Relaxed structures: Y2TaNbO8

One point defect at a time was put into Y2TaNbO8: O vacancy (site 4 of 4); O interstitial. The perfect cell has 24 atoms. Its lattice was held, and the atoms relaxed.

A neutral O interstitial in Y2TaNbO8 (C2), 24-atom cell, relaxed in PBE (VASP):
25
Lattice="0.2084 -5.5394 3.8448 0.2084 5.5394 3.8448 -7.0689 0 0.0574" pbc="T T T"
O -6.906 -0.374 1.793
Y -5.185 1.28 1.777
Nb -1.649 1.077 1.883
O -3.518 -0.443 1.991
O -3.08 2.205 2.245
O -6.62 -3.38 2.452
O -5.431 3.31 2.882
O -1.897 -2.389 3.463
O -1.493 0.289 3.633
Y -6.857 -1.51 3.842
Ta -3.304 -1.198 3.791
Y -3.314 4.004 3.771
Ta 0.129 4.444 3.763
O -1.575 -5.324 3.935
O -5.155 0.341 3.954
O -4.723 -2.379 4.135
O -1.15 3.124 4.09
O -5.434 3.156 4.364
O -0.058 -3.32 5.314
O -3.469 2.195 5.464
O -3.083 -0.446 5.571
Nb -4.963 1.131 5.711
Y -1.408 1.355 5.713
O 0.143 -0.406 5.776
O -4.813 0.237 7.463
